Relaxed structures: Ti2Nb2Ge7Si

One point defect at a time was put into Ti2Nb2Ge7Si: Ge-on-Nb antisite (next to 9 Ge and 1 Si); Nb vacancy (next to 8 Ge and 2 Si). The perfect cell has 24 atoms. Its lattice was held, and the atoms relaxed.

Ti2Nb2Ge7Si (C2), relaxed in r2SCAN (VASP):
{"group": "C2", "cell": {"a": 8.807, "b": 8.63, "c": 4.981, "beta": 90.06}, "sites": [["Ge", "2a", 0, 0.8385, 0], ["Ge", "2b", 0, 0.3334, 0.5], ["Ge", "2b", 0, 0.6631, 0.5], ["Ge", "4c", 0.2476, 0.0923, 0.2433], ["Ge", "4c", 0.2499, 0.4095, 0.2527], ["Nb", "2a", 0, 0.4975, 0], ["Nb", "2b", 0, 0.0025, 0.5], ["Si", "2a", 0, 0.1632, 0], ["Ti", "4c", 0.2484, 0.2492, 0.7519]]}

Ti2Nb2Ge7Si (C2), relaxed in PBEsol (GPAW):
{"group": "C2", "cell": {"a": 8.791, "b": 8.532, "c": 4.954, "beta": 90.04}, "sites": [["Ge", "2a", 0, 0.8366, 0], ["Ge", "2b", 0, 0.3321, 0.5], ["Ge", "2b", 0, 0.6646, 0.5], ["Ge", "4c", 0.2477, 0.09, 0.2438], ["Ge", "4c", 0.2498, 0.4117, 0.2527], ["Nb", "2a", 0, 0.4976, 0], ["Nb", "2b", 0, 0.0021, 0.5], ["Si", "2a", 0, 0.165, 0], ["Ti", "4c", 0.2486, 0.2494, 0.7517]]}

A neutral Ge-on-Nb antisite (next to 9 Ge and 1 Si) in Ti2Nb2Ge7Si (C2), 24-atom cell, relaxed in r2SCAN (VASP):
24
Lattice="4.4009 -4.3149 4.9785 4.4009 4.3149 4.9785 -4.4059 -4.3149 4.9828" pbc="T T T"
Ge 2.192 -0.732 3.727
Si 4.401 -2.898 4.978
Ge -0.002 -1.38 4.981
Nb 4.401 -0.003 4.978
Ge 4.401 2.939 4.978
Ge -2.215 -3.525 6.138
Ge 2.226 -5.025 6.248
Ti 2.204 -2.132 6.25
Ge 2.185 0.836 6.196
Ge 4.42 -1.5 7.349
Ge 4.412 1.5 7.432
Nb 4.411 -4.265 7.479
Ge -0.016 -2.815 7.507
Ge -0.024 -5.815 7.59
Ti 2.192 -6.447 8.69
Ge 2.211 -3.479 8.744
Ti 6.566 -2.137 8.699
Ge 2.17 -0.71 8.691
Ge 6.611 0.79 8.802
Si 4.398 -3.099 9.959
Ge 4.398 -0.433 9.959
Ge 2.204 -5.046 11.212
Ti 2.23 -2.137 11.219
Nb 4.386 -4.265 12.439

A neutral Ge-on-Nb antisite (next to 9 Ge and 1 Si) in Ti2Nb2Ge7Si (C2), 24-atom cell, relaxed in PBEsol (GPAW):
24
Lattice="4.3939 -4.266 4.9526 4.3939 4.266 4.9526 -4.3973 -4.266 4.9555" pbc="T T T"
Ge 2.19 -0.727 3.706
Si 4.394 -2.858 4.953
Ge -0.002 -1.361 4.954
Nb 4.394 -0.011 4.953
Ge 4.394 2.885 4.953
Ge -2.231 -3.498 6.132
Ge 2.224 -4.984 6.213
Ti 2.201 -2.124 6.215
Ge 2.18 0.794 6.164
Ge 4.4 -1.482 7.34
Nb 4.398 -4.233 7.442
Ge 4.403 1.468 7.385
Ge -0.01 -5.748 7.521
Ge -0.013 -2.797 7.476
Ti 2.19 -6.39 8.646
Ge 2.166 -0.718 8.648
Ge 2.211 -3.472 8.697
Ti 6.563 -2.118 8.65
Ge 6.621 0.768 8.728
Si 4.392 -3.009 9.907
Ge 4.392 -0.231 9.907
Ge 2.2 -4.993 11.155
Ti 2.221 -2.118 11.163
Nb 4.386 -4.233 12.371

A neutral Nb vacancy (next to 8 Ge and 2 Si) in Ti2Nb2Ge7Si (C2), 24-atom cell, relaxed in r2SCAN (VASP):
23
Lattice="4.4009 -4.3149 4.9785 4.4009 4.3149 4.9785 -4.4059 -4.3149 4.9828" pbc="T T T"
Ge 2.11 -0.67 3.61
Ti -2.231 -2.202 3.787
Si 4.37 -2.838 4.947
Nb -0.004 -4.334 5.009
Ge -0.021 -1.425 4.96
Ge 4.419 2.889 4.999
Ti 2.196 -2.129 6.169
Ge 2.19 0.773 6.179
Ge 2.289 -4.985 6.349
Ge -2.32 -3.62 6.281
Ge -0.004 -5.744 7.471
Ge -0.004 -2.898 7.471
Ge 4.4 -1.466 7.469
Ge 4.4 1.36 7.469
Ge 2.312 -3.62 8.661
Ge 2.211 -0.776 8.713
Ti 6.604 -2.129 8.768
Ge 6.61 0.773 8.758
Nb -0.004 -4.334 9.933
Si 4.43 -2.838 9.99
Ge 2.182 -5.09 11.208
Ti 2.224 -2.202 11.155
Nb 4.397 -4.293 12.449

A neutral Nb vacancy (next to 8 Ge and 2 Si) in Ti2Nb2Ge7Si (C2), 24-atom cell, relaxed in PBEsol (GPAW):
23
Lattice="4.3939 -4.266 4.9526 4.3939 4.266 4.9526 -4.3973 -4.266 4.9555" pbc="T T T"
Ge 2.101 -0.656 3.599
Ti -2.231 -2.176 3.766
Si 4.359 -2.8 4.919
Ge -0.027 -1.415 4.94
Nb -0.003 -4.283 4.982
Ti 2.186 -2.103 6.137
Ge -2.318 -3.588 6.245
Ge 2.193 0.751 6.152
Ge 2.291 -4.922 6.308
Ge -0.003 -5.679 7.431
Ge -0.003 -2.861 7.431
Ge 4.393 -1.488 7.43
Ge 4.393 1.376 7.43
Ge 2.313 -3.588 8.617
Ti 6.6 -2.103 8.723
Ge 2.215 -0.751 8.661
Ge 6.593 0.751 8.708
Nb -0.002 -4.283 9.88
Si 4.428 -2.8 9.94
Ge 0.022 -1.415 9.923
Ti 2.226 -2.176 11.097
Ge 2.174 -5.017 11.154
Nb 4.391 -4.246 12.384
